Relaxed structures: Ga4NP3

In Ga4NP3, one P atom in 12 (site 6 of 6) was replaced by Si, S or Te. All runs used one cell of 32 atoms, in which the atoms and the lattice relaxed.

Ga4NP3 (Cm), relaxed in HSE06:
{"group": "Cm", "cell": {"a": 12.258, "b": 3.697, "c": 12.761, "beta": 100.57}, "sites": [["Ga", "2a", 0.0281, 0.5, 0.7596], ["Ga", "2a", 0.2405, 0, 0.3755], ["Ga", "2a", 0.2409, 0, 0.858], ["Ga", "2a", 0.248, 0.5, 0.6499], ["Ga", "2a", 0.2718, 0.5, 0.1214], ["Ga", "2a", 0.4852, 0, 0.225], ["Ga", "2a", 0.492, 0.5, 0.0177], ["Ga", "2a", 0.4955, 0.5, 0.4978], ["N", "2a", 0.1915, 0.5, 0.7846], ["N", "2a", 0.4353, 0.5, 0.1524], ["P", "2a", 0.1803, 0.5, 0.27], ["P", "2a", 0.188, 0, 0.543], ["P", "2a", 0.1888, 0, 0.0265], ["P", "2a", 0.4323, 0, 0.3938], ["P", "2a", 0.437, 0, 0.9092], ["P", "2a", 0.4443, 0.5, 0.6656]]}

Si substituting for P (site 6 of 6) in Ga4NP3 (Cm), 1 in 12, relaxed in r2SCAN:
32
Lattice="6.1391 1.8321 -0.0102 -0.0012 7.3322 0.0003 3.8861 -1.8332 12.6201" pbc="T T T"
Ga 6.019 1.829 0.205
Ga 6.018 5.502 0.239
P 2.267 3.67 0.34
P 2.268 7.328 0.334
Ga 3.064 1.832 1.532
Ga 3.066 5.5 1.544
N 5.008 1.831 1.895
N 5.004 5.502 1.926
Ga 5.453 3.654 2.822
Ga 5.452 7.344 2.828
P 1.606 1.832 3.409
P 1.604 5.502 3.415
Ga 2.105 0.002 4.748
Ga 2.097 3.665 4.747
P 4.416 3.656 4.928
P 4.42 7.342 4.938
Ga 4.929 5.492 6.227
Ga 4.948 1.838 6.265
P 7.199 1.831 6.835
P 7.194 5.502 6.831
Ga 7.709 3.666 8.183
Ga 7.687 7.33 8.205
Si 3.922 5.496 8.342
P 3.946 1.833 8.382
Ga 4.782 -0.021 9.628
Ga 4.807 3.682 9.614
N 6.721 0.016 9.926
N 6.753 3.646 9.909
Ga 7.186 1.829 10.842
Ga 7.181 5.5 10.835
P 9.465 1.846 11.481
P 9.47 5.485 11.463

Si substituting for P (site 6 of 6) in Ga4NP3 (Cm), 1 in 12, relaxed in PBEsol:
32
Lattice="6.131 1.8243 -0.0103 -0.0006 7.2991 0.0003 3.8805 -1.8245 12.6031" pbc="T T T"
Ga 6.009 1.82 0.204
Ga 6.007 5.479 0.243
P 2.258 3.655 0.336
P 2.26 7.294 0.33
Ga 3.064 1.824 1.531
Ga 3.066 5.475 1.546
N 5.003 1.822 1.893
N 4.999 5.478 1.929
Ga 5.446 3.637 2.812
Ga 5.443 7.312 2.82
P 1.604 1.824 3.397
P 1.6 5.477 3.404
Ga 2.102 0.001 4.748
Ga 2.095 3.649 4.746
P 4.41 3.639 4.913
P 4.415 7.31 4.927
Ga 4.925 5.466 6.22
Ga 4.939 1.832 6.261
P 7.188 1.822 6.828
P 7.182 5.479 6.822
Ga 7.703 3.652 8.175
Ga 7.675 7.297 8.202
Si 3.91 5.472 8.329
P 3.94 1.826 8.375
Ga 4.78 -0.022 9.615
Ga 4.808 3.669 9.6
N 6.713 0.016 9.921
N 6.749 3.631 9.901
Ga 7.177 1.821 10.825
Ga 7.171 5.476 10.816
P 9.458 5.46 11.44
P 9.452 1.84 11.46

Si substituting for P (site 6 of 6) in Ga4NP3 (Cm), 1 in 12, relaxed in HSE06:
32
Lattice="6.1533 1.8307 -0.0102 -0.0029 7.3328 0.0012 3.8953 -1.8327 12.6464" pbc="T T T"
Ga 6.035 1.826 0.212
Ga 6.032 5.501 0.245
P 2.273 3.67 0.341
P 2.274 7.327 0.335
Ga 3.078 1.832 1.535
Ga 3.078 5.499 1.548
N 5.022 1.829 1.899
N 5.017 5.501 1.928
Ga 5.467 3.653 2.824
Ga 5.463 7.342 2.831
P 1.61 1.832 3.412
P 1.606 5.501 3.417
Ga 2.107 0.001 4.754
Ga 2.099 3.666 4.754
P 4.424 3.656 4.932
P 4.427 7.34 4.944
Ga 4.942 5.49 6.237
Ga 4.958 1.838 6.272
P 7.213 1.831 6.849
P 7.21 5.504 6.846
Ga 7.718 3.668 8.201
Ga 7.686 7.333 8.229
P 3.95 1.832 8.395
Si 3.911 5.495 8.351
Ga 4.831 3.682 9.648
Ga 4.802 -0.018 9.666
N 6.772 3.648 9.933
N 6.734 0.014 9.954
Ga 7.203 1.829 10.866
Ga 7.199 5.502 10.859
P 9.485 1.844 11.508
P 9.493 5.485 11.489

S substituting for P (site 6 of 6) in Ga4NP3 (Cm), 1 in 12, relaxed in r2SCAN:
32
Lattice="6.1043 1.8633 -0.0216 0.0002 7.4525 0.0001 3.8401 -1.8629 12.5043" pbc="T T T"
Ga 5.991 1.862 0.218
Ga 5.988 5.591 0.192
P 2.266 3.723 0.332
P 2.267 7.456 0.335
Ga 3.049 1.864 1.517
Ga 3.047 5.589 1.507
N 4.979 1.865 1.901
N 4.981 5.588 1.882
Ga 5.412 3.733 2.759
Ga 5.412 7.446 2.756
P 1.595 1.864 3.393
P 1.596 5.588 3.386
Ga 2.096 -0.003 4.674
Ga 2.094 3.729 4.674
P 4.403 3.723 4.931
P 4.404 7.457 4.923
Ga 4.942 1.86 6.204
Ga 4.97 5.593 6.154
P 7.198 1.876 6.773
P 7.196 5.576 6.781
Ga 7.653 3.723 8.124
Ga 7.564 7.456 8.077
P 3.911 1.864 8.304
S 3.91 5.589 8.323
Ga 4.712 0.06 9.56
Ga 4.716 3.668 9.56
N 6.65 -0.029 9.787
N 6.643 3.755 9.797
Ga 7.076 1.87 10.691
Ga 7.075 5.585 10.694
P 9.356 1.849 11.364
P 9.357 5.605 11.364

S substituting for P (site 6 of 6) in Ga4NP3 (Cm), 1 in 12, relaxed in PBEsol:
32
Lattice="6.0893 1.8594 -0.0237 0.0003 7.4367 0.0001 3.8261 -1.8589 12.4717" pbc="T T T"
Ga 5.976 1.859 0.218
Ga 5.972 5.578 0.189
P 2.257 3.714 0.329
P 2.26 7.441 0.332
Ga 3.043 1.86 1.513
Ga 3.04 5.577 1.5
N 4.968 1.862 1.901
N 4.969 5.575 1.878
Ga 5.394 3.727 2.744
Ga 5.396 7.428 2.739
P 1.587 1.861 3.379
P 1.589 5.576 3.372
Ga 2.087 -0.003 4.66
Ga 2.084 3.721 4.662
P 4.392 3.716 4.912
P 4.392 7.44 4.902
Ga 4.954 5.583 6.143
Ga 4.928 1.855 6.182
P 7.18 1.874 6.755
P 7.181 5.563 6.765
Ga 7.632 3.715 8.106
Ga 7.551 7.441 8.058
P 3.898 1.86 8.278
S 3.9 5.578 8.306
Ga 4.699 0.06 9.534
Ga 4.701 3.66 9.535
N 6.636 -0.027 9.768
N 6.627 3.745 9.778
Ga 7.049 1.865 10.658
Ga 7.054 5.574 10.662
P 9.325 1.844 11.331
P 9.329 5.594 11.333

S substituting for P (site 6 of 6) in Ga4NP3 (Cm), 1 in 12, relaxed in HSE06:
32
Lattice="6.1183 1.8621 -0.0237 -0.0005 7.4502 0.0004 3.8447 -1.8621 12.5281" pbc="T T T"
Ga 6.005 1.86 0.222
Ga 6.001 5.588 0.197
P 2.273 3.721 0.326
P 2.274 7.453 0.33
Ga 3.062 1.863 1.515
Ga 3.06 5.587 1.506
N 4.991 1.864 1.904
N 4.992 5.586 1.885
Ga 5.421 3.731 2.763
Ga 5.422 7.443 2.76
P 1.596 1.864 3.392
P 1.596 5.587 3.386
Ga 2.095 -0.002 4.681
Ga 2.093 3.728 4.681
P 4.408 3.721 4.936
P 4.408 7.455 4.928
Ga 4.949 1.859 6.218
Ga 4.978 5.592 6.17
P 7.211 1.876 6.785
P 7.21 5.575 6.793
Ga 7.667 3.722 8.144
Ga 7.58 7.454 8.098
P 3.915 1.862 8.321
S 3.916 5.587 8.337
Ga 4.724 0.058 9.583
Ga 4.728 3.666 9.583
N 6.662 -0.028 9.804
N 6.655 3.754 9.814
Ga 7.088 1.868 10.706
Ga 7.088 5.583 10.708
P 9.37 1.847 11.385
P 9.373 5.602 11.385

Te substituting for P (site 6 of 6) in Ga4NP3 (Cm), 1 in 12, relaxed in r2SCAN:
32
Lattice="6.1584 1.8762 -0.0218 -0.0011 7.5083 -0.0006 3.8748 -1.8788 12.5888" pbc="T T T"
Ga 6.072 1.863 0.208
Ga 6.048 5.641 0.257
P 2.306 7.505 0.337
P 2.295 3.756 0.365
Ga 3.089 1.872 1.52
Ga 3.087 5.635 1.534
N 5.035 1.869 1.88
N 5.022 5.636 1.929
Ga 5.472 3.731 2.751
Ga 5.459 7.528 2.765
P 1.61 1.87 3.404
P 1.601 5.639 3.404
Ga 2.102 -0.005 4.702
Ga 2.115 3.761 4.674
P 4.428 3.708 4.885
P 4.428 7.548 4.911
Ga 5.078 5.616 5.977
Ga 4.956 1.889 6.246
P 7.211 1.907 6.799
P 7.244 5.603 6.785
Ga 7.444 7.513 8.111
Ga 7.705 3.749 8.181
Te 3.923 5.627 8.345
P 3.929 1.88 8.37
Ga 4.766 0.179 9.734
Ga 4.815 3.576 9.71
N 6.701 0.028 9.902
N 6.748 3.724 9.893
Ga 7.177 1.882 10.81
Ga 7.161 5.618 10.769
P 9.452 1.887 11.511
P 9.46 5.613 11.477

Te substituting for P (site 6 of 6) in Ga4NP3 (Cm), 1 in 12, relaxed in PBEsol:
32
Lattice="6.1424 1.8712 -0.0241 -0.0012 7.4888 -0.0004 3.8599 -1.8735 12.5535" pbc="T T T"
Ga 6.057 1.857 0.206
Ga 6.03 5.628 0.256
P 2.299 7.485 0.335
P 2.284 3.746 0.362
Ga 3.082 1.867 1.515
Ga 3.08 5.62 1.528
N 5.022 1.865 1.876
N 5.009 5.621 1.927
Ga 5.455 3.721 2.733
Ga 5.44 7.508 2.75
P 1.603 1.865 3.39
P 1.592 5.625 3.389
Ga 2.093 -0.006 4.69
Ga 2.104 3.752 4.661
P 4.414 3.694 4.863
P 4.415 7.532 4.892
Ga 5.064 5.6 5.954
Ga 4.942 1.884 6.227
P 7.194 1.905 6.782
P 7.227 5.586 6.768
Ga 7.419 7.493 8.089
Ga 7.684 3.74 8.163
P 3.916 1.875 8.345
Te 3.91 5.613 8.319
Ga 4.751 0.179 9.711
Ga 4.802 3.566 9.685
N 6.685 0.023 9.882
N 6.732 3.72 9.873
Ga 7.136 5.606 10.734
Ga 7.152 1.877 10.776
P 9.427 5.599 11.44
P 9.42 1.882 11.479

Te substituting for P (site 6 of 6) in Ga4NP3 (Cm), 1 in 12, relaxed in HSE06:
32
Lattice="6.1749 1.8731 -0.0253 -0.0021 7.499 -0.0001 3.8783 -1.8761 12.6062" pbc="T T T"
Ga 6.092 1.858 0.211
Ga 6.065 5.634 0.259
P 2.321 7.495 0.327
P 2.308 3.75 0.357
Ga 3.107 1.869 1.514
Ga 3.103 5.627 1.529
N 5.051 1.868 1.883
N 5.036 5.627 1.93
Ga 5.485 3.725 2.761
Ga 5.475 7.517 2.773
P 1.61 1.868 3.399
P 1.6 5.633 3.401
Ga 2.096 -0.004 4.709
Ga 2.11 3.757 4.68
P 4.429 3.703 4.89
P 4.428 7.538 4.913
Ga 5.083 5.61 5.994
Ga 4.965 1.884 6.255
P 7.225 1.906 6.808
P 7.256 5.597 6.792
Ga 7.461 7.503 8.127
Ga 7.718 3.747 8.196
P 3.928 1.877 8.376
Te 3.927 5.62 8.359
Ga 4.827 3.565 9.73
Ga 4.78 0.185 9.755
N 6.713 0.027 9.912
N 6.759 3.722 9.903
Ga 7.187 1.878 10.815
Ga 7.177 5.612 10.768
P 9.466 1.883 11.524
P 9.474 5.606 11.491
